Relaxed structures: Al3GaSb3As

One point defect at a time was put into Al3GaSb3As: Ga vacancy; Al-on-As antisite. The perfect cell has 32 atoms. Its lattice was held, and the atoms relaxed.

A neutral Ga vacancy in Al3GaSb3As (R3m), 32-atom cell, spin-polarized, relaxed in r2SCAN (VASP):
{"group": "R3m", "cell": {"a": 17.1, "c": 10.486}, "sites": [["Al", "9b", 0.0772, 0.1544, 0.419], ["Al", "9b", 0.1742, 0.0871, 0.0837], ["Al", "18c", 0.0074, 0.2494, 0.754], ["As", "3a", 0, 0, 0.5061], ["As", "9b", 0.1667, 0.3334, 0.8347], ["Ga", "9b", 0.1669, 0.3338, 0.0768], ["Sb", "9b", 0.0833, 0.1666, 0.1652], ["Sb", "9b", 0.1517, 0.0759, 0.8314], ["Sb", "18c", 0.0029, 0.2513, 0.499]]}

A neutral Ga vacancy in Al3GaSb3As (R3m), 32-atom cell, spin-polarized, relaxed in PBEsol (VASP):
{"group": "R3m", "cell": {"a": 17.077, "c": 10.449}, "sites": [["Al", "9b", 0.0763, 0.1526, 0.4197], ["Al", "9b", 0.1744, 0.0872, 0.0799], ["Al", "18c", 0.0064, 0.2475, 0.7553], ["As", "3a", 0, 0, 0.5179], ["As", "9b", 0.0001, 0.5, 0.5013], ["Ga", "9b", 0.1669, 0.3339, 0.0768], ["Sb", "9b", 0.083, 0.1661, 0.165], ["Sb", "9b", 0.1443, 0.0721, 0.8277], ["Sb", "18c", 0.0032, 0.2513, 0.4992]]}

A neutral Al-on-As antisite in Al3GaSb3As (R3m), 32-atom cell, spin-polarized, relaxed in r2SCAN (VASP):
{"group": "R3m", "cell": {"a": 17.1, "c": 10.486}, "sites": [["Al", "3a", 0, 0, 0.5049], ["Al", "9b", 0.0823, 0.1646, 0.4146], ["Al", "9b", 0.1749, 0.0874, 0.0879], ["Al", "18c", 0.0077, 0.2524, 0.7535], ["As", "9b", 0.0002, 0.5001, 0.5015], ["Ga", "3a", 0, 0, 0.741], ["Ga", "9b", 0.1672, 0.3344, 0.0748], ["Sb", "9b", 0.0838, 0.1676, 0.1633], ["Sb", "9b", 0.1662, 0.0831, 0.8362], ["Sb", "18c", 0.0004, 0.2513, 0.4997]]}

A neutral Al-on-As antisite in Al3GaSb3As (R3m), 32-atom cell, spin-polarized, relaxed in PBEsol (VASP):
{"group": "R3m", "cell": {"a": 17.077, "c": 10.449}, "sites": [["Al", "3a", 0, 0, 0.5044], ["Al", "9b", 0.082, 0.1639, 0.4152], ["Al", "9b", 0.1748, 0.0874, 0.0882], ["Al", "18c", 0.0078, 0.2525, 0.7533], ["As", "9b", 0.0002, 0.5001, 0.5021], ["Ga", "3a", 0, 0, 0.7414], ["Ga", "9b", 0.1673, 0.3346, 0.0752], ["Sb", "9b", 0.0839, 0.1678, 0.1632], ["Sb", "9b", 0.166, 0.083, 0.8358], ["Sb", "18c", 0.0004, 0.2514, 0.4992]]}
